Trigonal NaAlSe2 from first principles

This crystal was modelled from NaInSe2 (R3m) by replacing In by Al.

Method
VASP relaxed the cell in r2SCAN, with PBE PAW potentials (Na_pv, Al, Se), a 450 eV cutoff, Gaussian smearing of 0.02 eV. That geometry also served for the hybrid HSE06 (VASP).

Computing times, on virtual CPUs of a shared Intel Xeon server
Method | k-points | One run
r2SCAN (VASP) | 8×8×8 | not given
r2SCAN+D3(BJ) (GPAW) | 8×8×8 | 9 min on 2 CPUs
r2SCAN-L (VASP) | 8×8×8 | not given
r2SCAN0 (VASP) | 5×5×5 | not given
HSE06 (VASP) | 5×5×5 | not given
One run is the wall time to compute the 4-atom cell from scratch, at fixed geometry with those k-points, plus any analysis of its bands, orbitals and charges, which differs between methods.

For the thermal conductivity, force constants were fitted to randomly displaced supercells, with k-meshes of their own, for the phonons' Boltzmann equation with three-phonon, four-phonon and isotope scattering. The crystal is perfect, ordered and at its 0 K volume, and conduction and scattering by electrons are left out. With r2SCAN or PBEsol, half of about 90 measured crystals came within a fifth and nine in ten within a factor of 2, not counting the softest and most anharmonic, for which no value is given. Heat that tunnels between modes is added, by Wigner's formula. Where no program gave Born charges under r2SCAN, PBEsol's were used, which in eleven tests changed a value by up to 4%. A learned potential lacks long-range dipole forces, and is typically 10 to 25% from DFT.

Structure
{"space_group": "R3m (No. 160, hexagonal axes)", "abc_angstrom": [3.735, 3.735, 20.989], "angles": [90, 90, 120], "sites": [["Na", "3a", 0, 0, 0.9995], ["Se", "3a", 0, 0, 0.4321], ["Se", "3a", 0, 0, 0.2332], ["Al", "3a", 0, 0, 0.8325]]}

Properties
Band gap (eV): r2SCAN gives 2.07, HSE06 gives 2.40
Formation energy (eV/atom): r2SCAN gives −1.157
Volume per atom (Å³): r2SCAN gives 21.13
Mean lattice thermal conductivity at 300 K (W/(m K)): r2SCAN gives 3.47

In r2SCAN the gap is indirect; the valence edge is mainly Se p; the conduction edge is mainly Al s and Se p. r2SCAN0 typically makes a semiconductor's gap 0.7 eV too wide. The hybrid r2SCAN0 in the program VASP disagrees on the band gap, giving 3.41 eV.

Experiment
A sample of this composition has been made, with a cell that fits I4/mcm (quoted by Materials Cloud (n.d.)).

Stability
At 0 K, PBEsol in the program VASP finds no imaginary vibration at the zone centre.